Relaxed structures: NiZn

A uniaxial stress strained NiZn along [100]. Positive strain is tensile. The atoms and the rest of the lattice relaxed, so that the only stress is the imposed one.

NiZn (P4/mmm), -3% uniaxial strain along [100], relaxed in PBEsol (VASP):
{"group": "Pmmm", "cell": {"a": 2.589, "b": 2.655, "c": 3.319}, "sites": [["Ni", "1a", 0, 0, 0], ["Zn", "1h", 0.5, 0.5, 0.5]]}

NiZn (P4/mmm), -1.5% uniaxial strain along [100], relaxed in PBEsol (VASP):
{"group": "Pmmm", "cell": {"a": 2.629, "b": 2.661, "c": 3.275}, "sites": [["Ni", "1a", 0, 0, 0], ["Zn", "1h", 0.5, 0.5, 0.5]]}

NiZn (P4/mmm), +1.5% uniaxial strain along [100], relaxed in PBEsol (VASP):
{"group": "Pmmm", "cell": {"a": 2.678, "b": 2.709, "c": 3.18}, "sites": [["Ni", "1a", 0, 0, 0], ["Zn", "1h", 0.5, 0.5, 0.5]]}

NiZn (P4/mmm), +3% uniaxial strain along [100], relaxed in PBEsol (VASP):
{"group": "Pmmm", "cell": {"a": 2.683, "b": 2.749, "c": 3.136}, "sites": [["Ni", "1a", 0, 0, 0], ["Zn", "1h", 0.5, 0.5, 0.5]]}

NiZn (P4/mmm), +3% uniaxial strain along [100], other dimensions held, relaxed in PBEsol (VASP):
{"group": "Pmmm", "cell": {"a": 2.669, "b": 2.749, "c": 3.228}, "sites": [["Ni", "1a", 0, 0, 0], ["Zn", "1h", 0.5, 0.5, 0.5]]}
